Relaxed structures: Fe5Co2Pt2Ni

In Fe5Co2Pt2Ni, a fraction x of the Pt atoms was replaced by Mn. Every composition used one cell of 10 atoms with 2 of these sites, and the atoms and the lattice relaxed.

Fe5Co2Pt2Ni (P2/m), spin-polarized, relaxed in revPBE (SIESTA):
{"group": "P2/m", "cell": {"a": 6.507, "b": 2.775, "c": 7.242, "beta": 99.12}, "sites": [["Co", "2n", 0.2866, 0.5, 0.9152], ["Fe", "1a", 0, 0, 0], ["Fe", "2m", 0.1974, 0, 0.6159], ["Fe", "2m", 0.4408, 0, 0.1928], ["Ni", "1h", 0.5, 0.5, 0.5], ["Pt", "2n", 0.1298, 0.5, 0.2971]]}

Fe5Co2MnPtNi (Pm), spin-polarized, relaxed in revPBE (SIESTA):
{"group": "Pm", "cell": {"a": 6.554, "b": 2.857, "c": 6.734, "beta": 92.26}, "sites": [["Co", "1b", 0.2887, 0.5, 0.9148], ["Co", "1b", 0.6984, 0.5, 0.0902], ["Fe", "1a", 0.2206, 0, 0.6118], ["Fe", "1a", 0.408, 0, 0.1966], ["Fe", "1a", 0.5719, 0, 0.8032], ["Fe", "1a", 0.7976, 0, 0.3775], ["Fe", "1a", 0.9989, 0, 0.0113], ["Mn", "1b", 0.1104, 0.5, 0.3083], ["Ni", "1b", 0.513, 0.5, 0.4903], ["Pt", "1b", 0.8923, 0.5, 0.6958]]}
